Relaxed structures: NaLi3H4

In NaLi3H4, one Na atom in 8 was replaced by Pt, Hg or Pb. All runs used one cell of 64 atoms, in which the atoms and the lattice relaxed.

Hg substituting for Na in NaLi3H4 (Pm-3m), 1 in 8, spin-polarized, relaxed in PBE (GPAW):
{"group": "Pm-3m", "cell": {"a": 8.618}, "sites": [["H", "6e", 0, 0, 0.2569], ["H", "6f", 0.2501, 0.5, 0.5], ["H", "8g", 0.2497, 0.2497, 0.2497], ["H", "12h", 0, 0.2506, 0.5], ["Hg", "1a", 0, 0, 0], ["Li", "12i", 0, 0.251, 0.251], ["Li", "12j", 0.2499, 0.2499, 0.5], ["Na", "1b", 0.5, 0.5, 0.5], ["Na", "3c", 0, 0.5, 0.5], ["Na", "3d", 0, 0, 0.5]]}
